ErLi2Au3 (P4/mmm)

This crystal was derived from LaSc2Ag3 (P4/mmm) by replacing Sc by Li, then replacing Ag by Au, then replacing La by Er.

Structure relaxed by PBEsol in the program VASP. Also run on that structure: the hybrid HSE06 (our DFT code). Relaxed separately: the machine-learned potential SevenNet-l3i5.

Computing times, on virtual CPUs of a shared AMD EPYC server
Method | k-points | One run
PBEsol (VASP) | 11×11×4 | not given
r2SCAN (VASP) | 11×11×4 | not given
MS-B86bl (VASP) | 11×11×4 | not given
HSE06 (our DFT code) | 9×9×3 | 3.2 min on 6 CPUs
HSEsol (our DFT code) | 9×9×3 | 3.6 min on 6 CPUs
SevenNet-l3i5 | n/a | under 1 s on 1 CPU
One run is the wall time to compute the 6-atom cell from scratch, at fixed geometry with those k-points, plus any analysis of its bands, orbitals and charges, which differs between methods.

PBEsol: Without U the 4f levels lie too near the Fermi level. HSE06: An open 4f shell can settle in one of several states, which need not be the lowest. HSE06 tends to make a metal's bands too wide and its moments too large, so a GGA is often nearer to measurement. Bulk ErLi2Au3 was computed with parallel spins. At its relaxed geometry under PBEsol, one antiparallel start ends about 55 meV per magnetic atom lower, so the moment, gap and stability given are not the ground state's. A review of the runs doubts the formation energy from PBEsol (VASP), as the run may have ended in a false, metastable or unconverged electronic or spin state.

Tetragonal, P4/mmm (No. 123), with a = 3.281 Å, c = 9.566 Å
Li 2g (0, 0, 0.354)
Au 1d (1/2, 1/2, 1/2), 2h (1/2, 1/2, 0.202)
Er 1a (0, 0, 0)

Method | Formation energy (eV/atom) | Spin moment per atom (μB) | Volume per atom (Å³) | Bulk modulus (GPa)
PBEsol | −0.619 | 0.40 | 17.17 | n/a
HSE06 | n/a | 0.52 | n/a | n/a
SevenNet-l3i5 | −0.649 | n/a | 18.59 | 65

It has no band gap in PBEsol, and the states at the Fermi level are mainly Er f. It has none in HSE06 or HSEsol either. PBEsol+U in our DFT code has no result, as it didn't converge within the allowed steps. Local-orbital PBEsol in the program PySCF has no result, as it failed a test of convergence.

At 0 K, SevenNet-l3i5 finds no imaginary vibration in a supercell of 24 atoms.